Relaxed structures: RbTlO

In RbTlO, one O atom in 8 was replaced by N, P or Cl. All runs used one cell of 24 atoms, in which the atoms and the lattice relaxed.

N substituting for O in RbTlO (P4/nmm), 1 in 8, spin-polarized, relaxed in PBEsol (VASP):
{"group": "I4mm", "cell": {"a": 10.234, "c": 13.915}, "sites": [["N", "2a", 0, 0, 0.3875], ["O", "2a", 0, 0, 0.9416], ["O", "4b", 0, 0.5, 0.4172], ["O", "8c", 0.244, 0.244, 0.5837], ["Rb", "8d", 0, 0.2514, 0.4912], ["Rb", "8d", 0, 0.2541, 0.0098], ["Tl", "2a", 0, 0, 0.2416], ["Tl", "2a", 0, 0, 0.7923], ["Tl", "4b", 0, 0.5, 0.2677], ["Tl", "8c", 0.2258, 0.2258, 0.7322]]}

P substituting for O in RbTlO (P4/nmm), 1 in 8, spin-polarized, relaxed in PBEsol (VASP):
{"group": "I4mm", "cell": {"a": 9.977, "c": 13.806}, "sites": [["O", "2a", 0, 0, 0.8822], ["O", "4b", 0, 0.5, 0.427], ["O", "8c", 0.2195, 0.2195, 0.1035], ["P", "2a", 0, 0, 0.3379], ["Rb", "8d", 0, 0.2431, 0.9765], ["Rb", "8d", 0, 0.2715, 0.5376], ["Tl", "2a", 0, 0, 0.1401], ["Tl", "2a", 0, 0, 0.7334], ["Tl", "4b", 0, 0.5, 0.2752], ["Tl", "8c", 0.2127, 0.2127, 0.2579]]}

Cl substituting for O in RbTlO (P4/nmm), 1 in 8, spin-polarized, relaxed in PBEsol (VASP):
{"group": "I4mm", "cell": {"a": 10.193, "c": 14.488}, "sites": [["Cl", "2a", 0, 0, 0.5797], ["O", "2a", 0, 0, 0.0966], ["O", "4b", 0, 0.5, 0.0771], ["O", "8c", 0.2384, 0.2384, 0.9179], ["Rb", "8d", 0, 0.2438, 0.0136], ["Rb", "8d", 0, 0.2728, 0.4753], ["Tl", "2a", 0, 0, 0.2404], ["Tl", "2a", 0, 0, 0.7667], ["Tl", "4b", 0, 0.5, 0.2212], ["Tl", "8c", 0.2366, 0.2366, 0.7733]]}
